Relaxed structures: PbSn3Te4

In PbSn3Te4, every Te atom was replaced by S or Se. Each began in the structure of PbSn3Te4, and the atoms and the lattice relaxed within its symmetry.

PbSn3Te4 (Cmmm), relaxed in vdW-DF3-opt2 (Quantum ESPRESSO):
{"group": "Cmmm", "cell": {"a": 9.055, "b": 12.794, "c": 4.518}, "sites": [["Pb", "2a", 0, 0, 0], ["Sn", "2b", 0, 0.5, 0], ["Sn", "4f", 0.25, 0.25, 0.5], ["Te", "4h", 0.2451, 0.5, 0.5], ["Te", "4i", 0, 0.2524, 0]]}

PbSn3Te4 (Cmmm), relaxed in optB88-vdW (SIESTA):
{"group": "Cmmm", "cell": {"a": 9.186, "b": 12.987, "c": 4.594}, "sites": [["Pb", "2a", 0, 0, 0], ["Sn", "2b", 0, 0.5, 0], ["Sn", "4f", 0.25, 0.25, 0.5], ["Te", "4h", 0.2457, 0.5, 0.5], ["Te", "4i", 0, 0.2521, 0]]}

PbSn3S4 (Cmmm), unstable to distortion according to a learned potential, relaxed in r2SCAN (VASP):
{"group": "Cmmm", "cell": {"a": 8.273, "b": 11.696, "c": 4.137}, "sites": [["Pb", "2a", 0, 0, 0], ["S", "4h", 0.2441, 0.5, 0.5], ["S", "4i", 0, 0.2528, 0], ["Sn", "2b", 0, 0.5, 0], ["Sn", "4f", 0.25, 0.25, 0.5]]}

PbSn3S4 (Cmmm), unstable to distortion according to a learned potential, relaxed in PBEsol (VASP):
{"group": "Cmmm", "cell": {"a": 8.178, "b": 11.556, "c": 4.087}, "sites": [["Pb", "2a", 0, 0, 0], ["S", "4h", 0.2439, 0.5, 0.5], ["S", "4i", 0, 0.253, 0], ["Sn", "2b", 0, 0.5, 0], ["Sn", "4f", 0.25, 0.25, 0.5]]}

PbSn3S4 (Cmmm), unstable to distortion according to a learned potential, relaxed in vdW-DF3-opt2 (Quantum ESPRESSO):
{"group": "Cmmm", "cell": {"a": 8.259, "b": 11.674, "c": 4.128}, "sites": [["Pb", "2a", 0, 0, 0], ["S", "4h", 0.2446, 0.5, 0.5], ["S", "4i", 0, 0.2526, 0], ["Sn", "2b", 0, 0.5, 0], ["Sn", "4f", 0.25, 0.25, 0.5]]}

PbSn3S4 (Cmmm), unstable to distortion according to a learned potential, relaxed in HSE06 (VASP):
{"group": "Cmmm", "cell": {"a": 8.291, "b": 11.707, "c": 4.138}, "sites": [["Pb", "2a", 0, 0, 0], ["S", "4h", 0.2451, 0.5, 0.5], ["S", "4i", 0, 0.2523, 0], ["Sn", "2b", 0, 0.5, 0], ["Sn", "4f", 0.25, 0.25, 0.5]]}

PbSn3S4 (Cmmm), unstable to distortion according to a learned potential, relaxed in optB88-vdW (SIESTA):
{"group": "Cmmm", "cell": {"a": 8.395, "b": 11.867, "c": 4.196}, "sites": [["Pb", "2a", 0, 0, 0], ["S", "4h", 0.2452, 0.5, 0.5], ["S", "4i", 0, 0.2523, 0], ["Sn", "2b", 0, 0.5, 0], ["Sn", "4f", 0.25, 0.25, 0.5]]}

PbSn3Se4 (Cmmm), relaxed in vdW-DF3-opt2 (Quantum ESPRESSO):
{"group": "Cmmm", "cell": {"a": 8.558, "b": 12.095, "c": 4.275}, "sites": [["Pb", "2a", 0, 0, 0], ["Se", "4h", 0.245, 0.5, 0.5], ["Se", "4i", 0, 0.2524, 0], ["Sn", "2b", 0, 0.5, 0], ["Sn", "4f", 0.25, 0.25, 0.5]]}

PbSn3Se4 (Cmmm), relaxed in optB88-vdW (SIESTA):
{"group": "Cmmm", "cell": {"a": 8.714, "b": 12.315, "c": 4.353}, "sites": [["Pb", "2a", 0, 0, 0], ["Se", "4h", 0.2456, 0.5, 0.5], ["Se", "4i", 0, 0.252, 0], ["Sn", "2b", 0, 0.5, 0], ["Sn", "4f", 0.25, 0.25, 0.5]]}
